Relaxed structures: AgAlS2

Biaxial strain was applied to AgAlS2 in the (10-10) plane. Positive strain is tensile. The atoms and the rest of the lattice relaxed, so that the only stress is the imposed one.

AgAlS2 (P3m1), -1% biaxial strain in the (10-10) plane, relaxed in HSE06 (our DFT code):
{"group": "Cm", "cell": {"a": 6.145, "b": 3.484, "c": 6.789, "beta": 90.17}, "sites": [["Ag", "2a", 0.4907, 0.5, 0.9991], ["Al", "2a", 0.3352, 0, 0.4629], ["S", "2a", 0.0034, 0, 0.6434], ["S", "2a", 0.1707, 0.5, 0.2595]]}

AgAlS2 (P3m1), -1% biaxial strain in the (10-10) plane, relaxed in r2SCAN (our DFT code):
{"group": "Cm", "cell": {"a": 6.142, "b": 3.482, "c": 6.784, "beta": 90.21}, "sites": [["Ag", "2a", 0.4911, 0.5, 0.999], ["Al", "2a", 0.3351, 0, 0.4632], ["S", "2a", 0.0034, 0, 0.6445], ["S", "2a", 0.1704, 0.5, 0.2583]]}

AgAlS2 (P3m1), -1% biaxial strain in the (10-10) plane, relaxed in r2SCAN+D3(BJ) (our DFT code):
{"group": "Cm", "cell": {"a": 6.099, "b": 3.458, "c": 6.754, "beta": 90.29}, "sites": [["Ag", "2a", 0.4906, 0.5, 0.999], ["Al", "2a", 0.3354, 0, 0.4631], ["S", "2a", 0.0042, 0, 0.6452], ["S", "2a", 0.1698, 0.5, 0.2577]]}

AgAlS2 (P3m1), -1% biaxial strain in the (10-10) plane, relaxed in SCAN+rVV10 (VASP):
{"group": "Cm", "cell": {"a": 6.109, "b": 3.464, "c": 6.741, "beta": 90.6}, "sites": [["Ag", "2a", 0.4839, 0.5, 0.9986], ["Al", "2a", 0.3372, 0, 0.4633], ["S", "2a", 0.0076, 0, 0.6455], ["S", "2a", 0.1712, 0.5, 0.2576]]}

AgAlS2 (P3m1), -0.5% biaxial strain in the (10-10) plane, relaxed in HSE06 (our DFT code):
{"group": "Cm", "cell": {"a": 6.119, "b": 3.502, "c": 6.824, "beta": 90.04}, "sites": [["Ag", "2a", 0.4959, 0.5, 0.9987], ["Al", "2a", 0.3341, 0, 0.4629], ["S", "2a", 0.0014, 0, 0.6433], ["S", "2a", 0.1686, 0.5, 0.2601]]}

AgAlS2 (P3m1), -0.5% biaxial strain in the (10-10) plane, relaxed in PBEsol (VASP):
{"group": "Cm", "cell": {"a": 6.079, "b": 3.478, "c": 6.719, "beta": 90.02}, "sites": [["Ag", "2a", 0.4972, 0.5, 0.0012], ["Al", "2a", 0.3338, 0, 0.463], ["S", "2a", 0.0011, 0, 0.647], ["S", "2a", 0.1679, 0.5, 0.2539]]}

AgAlS2 (P3m1), -0.5% biaxial strain in the (10-10) plane, relaxed in r2SCAN (our DFT code):
{"group": "Cm", "cell": {"a": 6.116, "b": 3.499, "c": 6.818, "beta": 90.05}, "sites": [["Ag", "2a", 0.4967, 0.5, 0.9986], ["Al", "2a", 0.3339, 0, 0.4632], ["S", "2a", 0.0012, 0, 0.6444], ["S", "2a", 0.1683, 0.5, 0.2588]]}

AgAlS2 (P3m1), -0.5% biaxial strain in the (10-10) plane, relaxed in r2SCAN+D3(BJ) (our DFT code):
{"group": "Cm", "cell": {"a": 6.073, "b": 3.475, "c": 6.788, "beta": 90.1}, "sites": [["Ag", "2a", 0.4959, 0.5, 0.9986], ["Al", "2a", 0.3342, 0, 0.4632], ["S", "2a", 0.0017, 0, 0.6451], ["S", "2a", 0.1682, 0.5, 0.2582]]}

AgAlS2 (P3m1), -0.5% biaxial strain in the (10-10) plane, relaxed in SCAN+rVV10 (VASP):
{"group": "Cm", "cell": {"a": 6.082, "b": 3.482, "c": 6.775, "beta": 90.04}, "sites": [["Ag", "2a", 0.4997, 0.5, 0.0011], ["Al", "2a", 0.333, 0, 0.5369], ["S", "2a", 0.1673, 0.5, 0.7423], ["S", "2a", 0.5, 0.5, 0.3548]]}

AgAlS2 (P3m1), +0.5% biaxial strain in the (10-10) plane, relaxed in HSE06 (our DFT code):
{"group": "Cm", "cell": {"a": 6.073, "b": 3.537, "c": 6.892, "beta": 90.03}, "sites": [["Ag", "2a", 0.0043, 0, 0.9977], ["Al", "2a", 0.3325, 0, 0.463], ["S", "2a", 0.1643, 0.5, 0.2613], ["S", "2a", 0.4989, 0.5, 0.643]]}

AgAlS2 (P3m1), +0.5% biaxial strain in the (10-10) plane, relaxed in PBEsol (VASP):
{"group": "Cm", "cell": {"a": 6.029, "b": 3.513, "c": 6.786, "beta": 90.04}, "sites": [["Ag", "2a", 0.4977, 0.5, 0.9998], ["Al", "2a", 0.167, 0.5, 0.5369], ["S", "2a", 0.0008, 0, 0.3532], ["S", "2a", 0.3345, 0, 0.7451]]}

AgAlS2 (P3m1), +0.5% biaxial strain in the (10-10) plane, relaxed in r2SCAN (our DFT code):
{"group": "Cm", "cell": {"a": 6.07, "b": 3.534, "c": 6.887, "beta": 90.03}, "sites": [["Ag", "2a", 0.4965, 0.5, 0.9976], ["Al", "2a", 0.1673, 0.5, 0.4633], ["S", "2a", 0.0011, 0, 0.6441], ["S", "2a", 0.3351, 0, 0.26]]}

AgAlS2 (P3m1), +0.5% biaxial strain in the (10-10) plane, relaxed in r2SCAN+D3(BJ) (our DFT code):
{"group": "Cm", "cell": {"a": 6.027, "b": 3.51, "c": 6.856, "beta": 90.03}, "sites": [["Ag", "2a", 0.4963, 0.5, 0.9976], ["Al", "2a", 0.1674, 0.5, 0.4633], ["S", "2a", 0.0013, 0, 0.6448], ["S", "2a", 0.335, 0, 0.2594]]}

AgAlS2 (P3m1), +0.5% biaxial strain in the (10-10) plane, relaxed in SCAN+rVV10 (VASP):
{"group": "Cm", "cell": {"a": 6.025, "b": 3.517, "c": 6.843, "beta": 90.08}, "sites": [["Ag", "2a", 0.4821, 0.5, 0.0037], ["Al", "2a", 0.1712, 0.5, 0.5363], ["S", "2a", 0.0048, 0, 0.3544], ["S", "2a", 0.3419, 0, 0.7406]]}

AgAlS2 (P3m1), +1% biaxial strain in the (10-10) plane, relaxed in HSE06 (our DFT code):
{"group": "Cm", "cell": {"a": 6.053, "b": 3.554, "c": 6.926, "beta": 90.17}, "sites": [["Ag", "2a", 0.4908, 0.5, 0.0029], ["Al", "2a", 0.1685, 0.5, 0.5369], ["S", "2a", 0.0021, 0, 0.3572], ["S", "2a", 0.3387, 0, 0.738]]}

AgAlS2 (P3m1), +1% biaxial strain in the (10-10) plane, other dimensions held, relaxed in HSE06 (our DFT code):
{"group": "Cm", "cell": {"a": 6.095, "b": 3.554, "c": 6.926, "beta": 90.0}, "sites": [["Ag", "2a", 0.4933, 0.5, 0.0026], ["Al", "2a", 0.168, 0.5, 0.5369], ["S", "2a", 0.0018, 0, 0.3576], ["S", "2a", 0.3369, 0, 0.738]]}

AgAlS2 (P3m1), +1% biaxial strain in the (10-10) plane, other dimensions held, relaxed in PBEsol (VASP):
{"group": "Cm", "cell": {"a": 6.054, "b": 3.53, "c": 6.82, "beta": 90.0}, "sites": [["Ag", "2a", 0.0031, 0, 0], ["Al", "2a", 0.3328, 0, 0.4632], ["S", "2a", 0.1651, 0.5, 0.2555], ["S", "2a", 0.499, 0.5, 0.6464]]}

AgAlS2 (P3m1), +1% biaxial strain in the (10-10) plane, other dimensions held, relaxed in r2SCAN (our DFT code):
{"group": "Cm", "cell": {"a": 6.091, "b": 3.552, "c": 6.921, "beta": 90.0}, "sites": [["Ag", "2a", 0.4932, 0.5, 0.0027], ["Al", "2a", 0.168, 0.5, 0.5366], ["S", "2a", 0.0019, 0, 0.3564], ["S", "2a", 0.3369, 0, 0.7393]]}

AgAlS2 (P3m1), +1% biaxial strain in the (10-10) plane, other dimensions held, relaxed in r2SCAN+D3(BJ) (our DFT code):
{"group": "Cm", "cell": {"a": 6.049, "b": 3.527, "c": 6.89, "beta": 90.0}, "sites": [["Ag", "2a", 0.4944, 0.5, 0.0028], ["Al", "2a", 0.1679, 0.5, 0.5366], ["S", "2a", 0.0017, 0, 0.3557], ["S", "2a", 0.3361, 0, 0.7399]]}

AgAlS2 (P3m1), +1% biaxial strain in the (10-10) plane, other dimensions held, relaxed in SCAN+rVV10 (VASP):
{"group": "Cm", "cell": {"a": 6.061, "b": 3.534, "c": 6.877, "beta": 90.0}, "sites": [["Ag", "2a", 0.0011, 0, 0.9971], ["Al", "2a", 0.3337, 0, 0.4636], ["S", "2a", 0.0002, 0, 0.6447], ["S", "2a", 0.165, 0.5, 0.2596]]}
